Trigonal Ag2VGaO4 from first principles

Ag2VGaO4 was derived from Ag2CrGaO4 (P-3m1) by replacing Cr by Al, then replacing Al by V.

How was it computed?
VASP relaxed the cell in PBEsol, with PBE PAW potentials (O, V_sv, Ga_d, Ag), a 520 eV cutoff, Gaussian smearing of 0.1 eV. A copy was also relaxed with the machine-learned potential MACE-MPA-0.

Computing times, on virtual CPUs of a shared Intel Xeon server
Method | k-points | One run
PBEsol (VASP) | 14×14×3 | not given
r2SCAN-L (VASP) | 14×14×3 | not given
r2SCAN (VASP) | 14×14×3 | not given
HSE06 (VASP) | 8×8×2 | not given
MACE-MPA-0 | n/a | under 1 s on 1 CPU
PBEsol+DMFT (w2dynamics) | 14×14×4 | 12 min on 8 CPUs
One run is the wall time to compute the 8-atom cell from scratch, at fixed geometry with those k-points, plus any analysis of its bands, orbitals and charges, which differs between methods. DMFT's k-points and times are for primitive cells, which can have fewer atoms, and one run covers its bands and all the iterations of its loop.

PBEsol often misses the gap of magnetic compounds like this one. The density of states is a broadened average over interpolated bands, and can be 20% or more from the value at the Fermi level itself. The spins were started parallel, and another order may lie lower.

Where are the atoms?
The crystal is trigonal (P-3m1). Its primitive cell in extended XYZ format, in Å:
8
Lattice="2.9544 0 0 -1.4772 2.5583 -0.0001 0 0.0001 12.5426" pbc="T T T"
O 0 1.706 1.023
O 1.477 0.853 11.519
O 0 1.706 5.227
O 1.477 0.853 7.315
V 0 0 6.271
Ga 0 0 0
Ag 0 1.706 3.119
Ag 1.477 0.853 9.424

What does the calculation predict?
Property | PBEsol | MACE-MPA-0
Formation energy (eV/atom) | −1.443 | n/a
Spin moment per atom (μB) | 0.24 | n/a
Volume per atom (Å³) | 11.85 | 12.78
Bulk modulus (GPa) | n/a | 128
Density of states at E_F (states/eV per atom) | 0.39 | n/a

It has no band gap in PBEsol, and the states at the Fermi level are mainly V d. Dynamical mean-field theory (PBEsol+DMFT in w2dynamics; U = 5.8 eV and J = 0.64 eV on V d; a static U of 8 eV on O p) describes the paramagnet at 600 K. Such results depend on U and J, and a gap is typically 0.6 eV off. The paramagnet is an insulator, whose states are 79% V d just below the gap and 75% just above. It has a gap of about 0.3 eV and unscreened d moments of up to 1.9 μB.

What is known of its stability?
At 0 K, MACE-MPA-0 finds it unstable, with imaginary vibration in a supercell of 32 atoms (down to 177i cm⁻¹).